SnBeS2 (Cm)

SnBeS2 was modelled from SnZnS2 (Cm; itself made from InSe by substitution) by replacing Zn by Be.

How was it computed?
VASP relaxed the cell in PBE+D3(BJ), with PBE PAW potentials (Be, S, Sn_d), a 450 eV cutoff, Gaussian smearing of 0.02 eV. That geometry also served for the hybrid HSE06@PBE (GPAW). A copy was also relaxed with the machine-learned potential MACE-MPA-0+D3(BJ).

Computing times, on virtual CPUs of a shared server
Method | k-points | One run
PBE+D3(BJ) (VASP) | 8×8×7 | not given
r2SCAN+rVV10 (VASP) | 8×8×7 | not given
HSE06@PBE (GPAW) | 5×5×4 | 2.6 min on 2 CPUs
MACE-MPA-0+D3(BJ) | n/a | under 1 s on 1 CPU
One run is the wall time to compute the 4-atom cell from scratch, at fixed geometry with those k-points, plus any analysis of its bands, orbitals and charges, which differs between methods.

The formation energy's elemental references include the S8 molecule. In PBE+D3(BJ), the conduction edge lies off the points of symmetry and was only roughly located, which at times puts the electron mass 10% or more off.

Where are the atoms?
The crystal is monoclinic (Cm). Its primitive cell in extended XYZ format, in Å:
4
Lattice="5.1766 -1.7882 -0.0088 5.1766 1.7882 -0.0088 -1.5381 0 4.2542" pbc="T T T"
S 5.575 0 2.94
S 2.765 0 1.406
Be 0.021 0 3.973
Sn 9.269 0 0.155

What does the calculation predict?
Band gap (eV): PBE+D3(BJ) gives 1.31, HSE06@PBE gives 1.97
Formation energy (eV/atom): PBE+D3(BJ) gives −0.588, MACE-MPA-0+D3(BJ) gives −0.607
Volume per atom (Å³): PBE+D3(BJ) gives 19.68, MACE-MPA-0+D3(BJ) gives 19.87
Mean static permittivity: PBE+D3(BJ) gives 16.2
Bulk modulus (GPa): PBE+D3(BJ) gives 29, MACE-MPA-0+D3(BJ) gives 39
Harmonic-mean electron mass (m_e): PBE+D3(BJ) gives 0.476

In PBE+D3(BJ) the gap is indirect; the valence edge is mainly S p; the conduction edge is mainly Sn p and S p.

What is known of its stability?
At 0 K, PBE+D3(BJ) finds no imaginary vibration at the zone centre.